Relaxed structures: Ti2Fe2IrRhAl2

One point defect at a time was put into Ti2Fe2IrRhAl2: Ir-on-Al antisite; Ti-on-Rh antisite; Ir vacancy. The perfect cell has 32 atoms. Its lattice was held, and the atoms relaxed.

Ti2Fe2IrRhAl2 (P-4m2), relaxed in r2SCAN (our DFT code):
{"group": "P-4m2", "cell": {"a": 4.197, "c": 5.934}, "sites": [["Al", "2g", 0, 0.5, 0.7508], ["Fe", "1a", 0, 0, 0], ["Fe", "1c", 0.5, 0.5, 0.5], ["Ir", "1d", 0, 0, 0.5], ["Rh", "1b", 0.5, 0.5, 0], ["Ti", "2g", 0, 0.5, 0.249]]}

Ti2Fe2IrRhAl2 (P-4m2), relaxed in PBEsol (our DFT code):
{"group": "P-4m2", "cell": {"a": 4.179, "c": 5.906}, "sites": [["Al", "2g", 0, 0.5, 0.7511], ["Fe", "1a", 0, 0, 0], ["Fe", "1c", 0.5, 0.5, 0.5], ["Ir", "1d", 0, 0, 0.5], ["Rh", "1b", 0.5, 0.5, 0], ["Ti", "2g", 0, 0.5, 0.249]]}

Ti2Fe2IrRhAl2 (P-4m2), relaxed in TPSS (VASP):
{"group": "P-4m2", "cell": {"a": 4.199, "c": 5.936}, "sites": [["Al", "2g", 0, 0.5, 0.7509], ["Fe", "1a", 0, 0, 0], ["Fe", "1c", 0.5, 0.5, 0.5], ["Ir", "1d", 0, 0, 0.5], ["Rh", "1b", 0.5, 0.5, 0], ["Ti", "2g", 0, 0.5, 0.2488]]}

A neutral Ir-on-Al antisite in Ti2Fe2IrRhAl2 (P-4m2), 32-atom cell, spin-polarized, relaxed in r2SCAN (our DFT code) (doubtful):
32
Lattice="4.1972 4.1972 5.9341 -4.1972 4.1972 -5.9341 -4.1972 4.1972 5.9341" pbc="T T T"
Ti -2.117 4.223 -1.477
Ir -4.197 6.296 -1.467
Rh -2.026 6.296 0.052
Ti -4.197 6.296 1.438
Ti 0 2.099 1.502
Al -2.098 4.197 1.479
Ti 0 6.296 1.479
Al -6.296 8.394 1.479
Al -2.098 8.394 1.479
Ir 0 4.248 2.933
Ir 0 8.344 2.933
Ir -4.197 4.202 2.965
Fe -6.29 6.296 2.972
Fe -2.104 6.296 2.972
Ir -4.197 8.39 2.965
Ti -2.081 4.172 4.457
Ti 2.081 4.172 4.457
Al -4.197 6.296 4.456
Al 0 6.296 4.451
Ti -2.081 8.42 4.457
Al -4.197 10.493 4.45
Fe -4.197 4.204 5.931
Fe 0 4.204 5.93
Rh -2.097 6.296 5.932
Rh 2.097 6.296 5.932
Fe -4.197 8.388 5.931
Fe 0 8.387 5.93
Rh -2.172 10.493 5.986
Ti 0 6.296 7.416
Al -2.099 8.394 7.413
Fe -2.096 6.296 8.892
Fe 2.096 6.296 8.892

A neutral Ir-on-Al antisite in Ti2Fe2IrRhAl2 (P-4m2), 32-atom cell, spin-polarized, relaxed in PBEsol (our DFT code) (doubtful):
32
Lattice="4.1791 4.1791 5.9061 -4.1791 4.1791 -5.9061 -4.1791 4.1791 5.9061" pbc="T T T"
Ti -2.115 4.212 -1.468
Ir -4.179 6.269 -1.444
Rh -2.009 6.269 0.053
Ti -4.179 6.269 1.412
Ti 0 2.09 1.493
Al -2.093 4.173 1.471
Ti 0 6.269 1.476
Al -6.265 8.364 1.471
Al -2.093 8.364 1.471
Ir -4.179 4.182 2.95
Ir 0 4.226 2.916
Ir 0 8.312 2.916
Ir -4.179 8.355 2.95
Fe -6.262 6.269 2.959
Fe -2.096 6.269 2.959
Ti -2.064 4.146 4.438
Ti 2.064 4.146 4.438
Al -4.179 6.269 4.434
Al 0 6.269 4.435
Ti -2.064 8.391 4.438
Al -4.179 10.448 4.422
Fe -4.179 4.187 5.902
Fe 0 4.197 5.908
Rh -2.085 6.269 5.904
Rh 2.085 6.269 5.904
Fe 0 8.34 5.908
Fe -4.179 8.35 5.902
Rh -2.17 10.448 5.959
Ti 0 6.269 7.377
Al -2.086 8.352 7.377
Fe -2.088 6.269 8.847
Fe 2.088 6.269 8.847

A neutral Ti-on-Rh antisite in Ti2Fe2IrRhAl2 (P-4m2), 32-atom cell, spin-polarized, relaxed in r2SCAN (our DFT code) (doubtful):
{"group": "I-4m2", "cell": {"a": 8.394, "c": 11.868}, "sites": [["Al", "8i", 0, 0.2487, 0.624], ["Al", "8i", 0, 0.2545, 0.1272], ["Fe", "2c", 0, 0.5, 0.25], ["Fe", "2d", 0, 0.5, 0.75], ["Fe", "4e", 0, 0, 0.2485], ["Fe", "8g", 0.2469, 0.2469, 0], ["Ir", "8h", 0.2499, 0.2501, 0.25], ["Rh", "2b", 0, 0, 0.5], ["Rh", "4f", 0, 0.5, 0], ["Ti", "2a", 0, 0, 0], ["Ti", "8i", 0, 0.2489, 0.376], ["Ti", "8i", 0, 0.2521, 0.8741]]}

A neutral Ti-on-Rh antisite in Ti2Fe2IrRhAl2 (P-4m2), 32-atom cell, spin-polarized, relaxed in PBEsol (our DFT code):
{"group": "I-4m2", "cell": {"a": 8.358, "c": 11.812}, "sites": [["Al", "8i", 0, 0.2486, 0.6237], ["Al", "8i", 0, 0.2541, 0.1268], ["Fe", "2c", 0, 0.5, 0.25], ["Fe", "2d", 0, 0.5, 0.75], ["Fe", "4e", 0, 0, 0.2481], ["Fe", "8g", 0.2466, 0.2466, 0], ["Ir", "8h", 0.25, 0.25, 0.25], ["Rh", "2b", 0, 0, 0.5], ["Rh", "4f", 0, 0.5, 0.0001], ["Ti", "2a", 0, 0, 0], ["Ti", "8i", 0, 0.2492, 0.3758], ["Ti", "8i", 0, 0.2524, 0.8741]]}

A neutral Ir vacancy in Ti2Fe2IrRhAl2 (P-4m2), 32-atom cell, relaxed in r2SCAN (our DFT code):
{"group": "I-4m2", "cell": {"a": 8.394, "c": 11.868}, "sites": [["Al", "8i", 0, 0.2458, 0.6235], ["Al", "8i", 0, 0.2526, 0.127], ["Fe", "2c", 0, 0.5, 0.25], ["Fe", "2d", 0, 0.5, 0.75], ["Fe", "4e", 0, 0, 0.248], ["Fe", "8g", 0.248, 0.248, 0], ["Ir", "2a", 0, 0, 0], ["Ir", "4f", 0, 0.5, 0.0002], ["Rh", "8h", 0.2497, 0.2503, 0.25], ["Ti", "8i", 0, 0.238, 0.3814], ["Ti", "8i", 0, 0.2499, 0.8746]]}

A neutral Ir vacancy in Ti2Fe2IrRhAl2 (P-4m2), 32-atom cell, relaxed in PBEsol (our DFT code):
{"group": "I-4m2", "cell": {"a": 8.358, "c": 11.812}, "sites": [["Al", "8i", 0, 0.2453, 0.6232], ["Al", "8i", 0, 0.2534, 0.1275], ["Fe", "2c", 0, 0.5, 0.25], ["Fe", "2d", 0, 0.5, 0.75], ["Fe", "4e", 0, 0, 0.2478], ["Fe", "8g", 0.2474, 0.2474, 0], ["Ir", "2a", 0, 0, 0], ["Ir", "4f", 0, 0.5, 0.0003], ["Rh", "8h", 0.2495, 0.2505, 0.25], ["Ti", "8i", 0, 0.2355, 0.3827], ["Ti", "8i", 0, 0.2502, 0.8744]]}

A neutral Ir vacancy in Ti2Fe2IrRhAl2 (P-4m2), 32-atom cell, relaxed in TPSS (VASP):
{"group": "I-4m2", "cell": {"a": 8.398, "c": 11.871}, "sites": [["Al", "8i", 0, 0.2455, 0.6233], ["Al", "8i", 0, 0.2533, 0.1274], ["Fe", "2c", 0, 0.5, 0.25], ["Fe", "2d", 0, 0.5, 0.75], ["Fe", "4e", 0, 0, 0.2475], ["Fe", "8g", 0.2473, 0.2473, 0], ["Ir", "2a", 0, 0, 0], ["Ir", "4f", 0, 0.5, 0.0004], ["Rh", "8h", 0.2495, 0.2505, 0.25], ["Ti", "8i", 0, 0.2354, 0.3826], ["Ti", "8i", 0, 0.2502, 0.8743]]}
